Relaxed structures: B8P6SbAs

A uniaxial stress strained B8P6SbAs along [001]. Positive strain is tensile. Indices refer to the conventional cell of the ordered crystal (Amm2). On the tetragonal axes of the simpler crystal in which Sb and As aren't told apart, [001] is of the type <001>. The atoms and the rest of the lattice relaxed, so that the only stress is the imposed one.

B8P6SbAs (Amm2), relaxed in PBEsol (VASP):
{"group": "Amm2", "cell": {"a": 6.564, "b": 6.562, "c": 9.266}, "sites": [["As", "2b", 0.5, 0, 0.9999], ["B", "4c", 0.2406, 0, 0.8723], ["B", "4c", 0.2746, 0, 0.3658], ["B", "4d", 0, 0.2281, 0.1361], ["B", "4e", 0.5, 0.238, 0.6259], ["P", "2a", 0, 0, 0.0019], ["P", "2b", 0.5, 0, 0.4984], ["P", "8f", 0.2535, 0.2491, 0.2499], ["Sb", "2a", 0, 0, 0.4997]]}

B8P6SbAs (Amm2), -1.2% uniaxial strain along [001], relaxed in HSE06 (VASP):
{"group": "Amm2", "cell": {"a": 6.574, "b": 6.574, "c": 9.152}, "sites": [["As", "2b", 0.5, 0, 0.9999], ["B", "4c", 0.241, 0, 0.8724], ["B", "4c", 0.274, 0, 0.3661], ["B", "4d", 0, 0.2285, 0.1358], ["B", "4e", 0.5, 0.2385, 0.6257], ["P", "2a", 0, 0, 0.0019], ["P", "2b", 0.5, 0, 0.4984], ["P", "8f", 0.2535, 0.2489, 0.2499], ["Sb", "2a", 0, 0, 0.4998]]}

B8P6SbAs (Amm2), -1.2% uniaxial strain along [001], relaxed in PBEsol (VASP):
{"group": "Amm2", "cell": {"a": 6.58, "b": 6.579, "c": 9.155}, "sites": [["As", "2b", 0.5, 0, 0.9999], ["B", "4c", 0.2406, 0, 0.8722], ["B", "4c", 0.2747, 0, 0.3658], ["B", "4d", 0, 0.2279, 0.1362], ["B", "4e", 0.5, 0.238, 0.6259], ["P", "2a", 0, 0, 0.0018], ["P", "2b", 0.5, 0, 0.4986], ["P", "8f", 0.2535, 0.2491, 0.2499], ["Sb", "2a", 0, 0, 0.4997]]}

B8P6SbAs (Amm2), -1.2% uniaxial strain along [001], relaxed in r2SCAN (VASP):
{"group": "Amm2", "cell": {"a": 6.596, "b": 6.595, "c": 9.181}, "sites": [["As", "2b", 0.5, 0, 0.9999], ["B", "4c", 0.2409, 0, 0.8724], ["B", "4c", 0.2743, 0, 0.3661], ["B", "4d", 0, 0.2283, 0.1359], ["B", "4e", 0.5, 0.2383, 0.6257], ["P", "2a", 0, 0, 0.002], ["P", "2b", 0.5, 0, 0.4983], ["P", "8f", 0.2535, 0.2488, 0.2499], ["Sb", "2a", 0, 0, 0.4998]]}

B8P6SbAs (Amm2), -2.4% uniaxial strain along [001], relaxed in HSE06 (VASP):
{"group": "Amm2", "cell": {"a": 6.591, "b": 6.59, "c": 9.041}, "sites": [["As", "2b", 0.5, 0, 0.9999], ["B", "4c", 0.241, 0, 0.8723], ["B", "4c", 0.2741, 0, 0.3661], ["B", "4d", 0, 0.2284, 0.1359], ["B", "4e", 0.5, 0.2385, 0.6257], ["P", "2a", 0, 0, 0.0018], ["P", "2b", 0.5, 0, 0.4985], ["P", "8f", 0.2535, 0.2489, 0.2499], ["Sb", "2a", 0, 0, 0.4998]]}

B8P6SbAs (Amm2), -2.4% uniaxial strain along [001], relaxed in PBEsol (VASP):
{"group": "Amm2", "cell": {"a": 6.598, "b": 6.596, "c": 9.044}, "sites": [["As", "2b", 0.5, 0, 0.9999], ["B", "4c", 0.2406, 0, 0.8721], ["B", "4c", 0.2747, 0, 0.3658], ["B", "4d", 0, 0.2278, 0.1363], ["B", "4e", 0.5, 0.2381, 0.626], ["P", "2a", 0, 0, 0.0017], ["P", "2b", 0.5, 0, 0.4987], ["P", "8f", 0.2535, 0.249, 0.2499], ["Sb", "2a", 0, 0, 0.4997]]}

B8P6SbAs (Amm2), -2.4% uniaxial strain along [001], relaxed in r2SCAN (VASP):
{"group": "Amm2", "cell": {"a": 6.613, "b": 6.611, "c": 9.069}, "sites": [["As", "2b", 0.5, 0, 0.9998], ["B", "4c", 0.2408, 0, 0.8723], ["B", "4c", 0.2743, 0, 0.3661], ["B", "4d", 0, 0.2282, 0.1359], ["B", "4e", 0.5, 0.2383, 0.6258], ["P", "2a", 0, 0, 0.0019], ["P", "2b", 0.5, 0, 0.4984], ["P", "8f", 0.2534, 0.2488, 0.2499], ["Sb", "2a", 0, 0, 0.4998]]}

B8P6SbAs (Amm2), -3.6% uniaxial strain along [001], relaxed in HSE06 (VASP):
{"group": "Amm2", "cell": {"a": 6.609, "b": 6.608, "c": 8.929}, "sites": [["As", "2b", 0.5, 0, 0.9999], ["B", "4c", 0.241, 0, 0.8723], ["B", "4c", 0.2741, 0, 0.3661], ["B", "4d", 0, 0.2283, 0.136], ["B", "4e", 0.5, 0.2385, 0.6258], ["P", "2a", 0, 0, 0.0017], ["P", "2b", 0.5, 0, 0.4986], ["P", "8f", 0.2535, 0.2489, 0.2499], ["Sb", "2a", 0, 0, 0.4998]]}

B8P6SbAs (Amm2), -3.6% uniaxial strain along [001], relaxed in PBEsol (VASP):
{"group": "Amm2", "cell": {"a": 6.618, "b": 6.616, "c": 8.933}, "sites": [["As", "2b", 0.5, 0, 0.9999], ["B", "4c", 0.2405, 0, 0.872], ["B", "4c", 0.2748, 0, 0.3657], ["B", "4d", 0, 0.2277, 0.1364], ["B", "4e", 0.5, 0.2381, 0.626], ["P", "2a", 0, 0, 0.0016], ["P", "2b", 0.5, 0, 0.4988], ["P", "8f", 0.2535, 0.249, 0.2499], ["Sb", "2a", 0, 0, 0.4997]]}

B8P6SbAs (Amm2), -3.6% uniaxial strain along [001], relaxed in r2SCAN (VASP):
{"group": "Amm2", "cell": {"a": 6.63, "b": 6.629, "c": 8.958}, "sites": [["As", "2b", 0.5, 0, 0.9998], ["B", "4c", 0.2408, 0, 0.8722], ["B", "4c", 0.2744, 0, 0.3661], ["B", "4d", 0, 0.2281, 0.136], ["B", "4e", 0.5, 0.2383, 0.6258], ["P", "2a", 0, 0, 0.0018], ["P", "2b", 0.5, 0, 0.4985], ["P", "8f", 0.2534, 0.2487, 0.2499], ["Sb", "2a", 0, 0, 0.4999]]}

B8P6SbAs (Amm2), -3.6% uniaxial strain along [001], other dimensions held, relaxed in HSE06 (VASP):
{"group": "Amm2", "cell": {"a": 6.559, "b": 6.558, "c": 8.929}, "sites": [["As", "2b", 0.5, 0, 0.9999], ["B", "4c", 0.2409, 0, 0.8722], ["B", "4c", 0.2743, 0, 0.366], ["B", "4d", 0, 0.2282, 0.1361], ["B", "4e", 0.5, 0.2384, 0.6258], ["P", "2a", 0, 0, 0.0017], ["P", "2b", 0.5, 0, 0.4987], ["P", "8f", 0.2535, 0.249, 0.2499], ["Sb", "2a", 0, 0, 0.4998]]}

B8P6SbAs (Amm2), -3.6% uniaxial strain along [001], other dimensions held, relaxed in PBEsol (VASP):
{"group": "Amm2", "cell": {"a": 6.564, "b": 6.562, "c": 8.933}, "sites": [["As", "2b", 0.5, 0, 0], ["B", "4c", 0.2405, 0, 0.872], ["B", "4c", 0.2749, 0, 0.3656], ["B", "4d", 0, 0.2276, 0.1365], ["B", "4e", 0.5, 0.238, 0.626], ["P", "2a", 0, 0, 0.0015], ["P", "2b", 0.5, 0, 0.4988], ["P", "8f", 0.2535, 0.2491, 0.2499], ["Sb", "2a", 0, 0, 0.4997]]}

B8P6SbAs (Amm2), -3.6% uniaxial strain along [001], other dimensions held, relaxed in r2SCAN (VASP):
{"group": "Amm2", "cell": {"a": 6.582, "b": 6.58, "c": 8.958}, "sites": [["As", "2b", 0.5, 0, 0.9999], ["B", "4c", 0.2408, 0, 0.8722], ["B", "4c", 0.2745, 0, 0.3659], ["B", "4d", 0, 0.228, 0.1361], ["B", "4e", 0.5, 0.2382, 0.6258], ["P", "2a", 0, 0, 0.0018], ["P", "2b", 0.5, 0, 0.4985], ["P", "8f", 0.2535, 0.2489, 0.2499], ["Sb", "2a", 0, 0, 0.4998]]}
